Relaxed structures: MnSbO3

In MnSbO3, the spins of the Mn atoms were started parallel, alternating in sign from one plane of Mn to the next, or absent. Indices refer to the conventional cell of the ordered crystal (C2/c). The atoms, the lattice and the sizes of the moments relaxed in each state.

MnSbO3 (C2/c), spins alternating (100) planes, relaxed in PBE (Quantum ESPRESSO):
{"group": "C2/c", "cell": {"a": 9.683, "b": 5.892, "c": 9.967, "beta": 110.44}, "sites": [["Mn", "4d", 0.25, 0.25, 0.5], ["Mn", "4e", 0, 0.1876, 0.75], ["O", "8f", 0.1134, 0.1426, 0.5853], ["O", "8f", 0.1427, 0.3966, 0.8547], ["O", "8f", 0.1498, 0.0667, 0.3325], ["Sb", "8f", 0.1508, 0.1971, 0.1353]]}

MnSbO3 (C2/c), no spin, relaxed in PBE (Quantum ESPRESSO):
{"group": "C2/c", "cell": {"a": 9.33, "b": 5.411, "c": 9.599, "beta": 109.68}, "sites": [["Mn", "4c", 0.25, 0.25, 0], ["Mn", "4e", 0, 0.2445, 0.25], ["O", "8f", 0.0833, 0.1892, 0.0857], ["O", "8f", 0.1452, 0.0304, 0.8396], ["O", "8f", 0.1577, 0.4669, 0.3712], ["Sb", "8f", 0.1331, 0.1923, 0.6326]]}
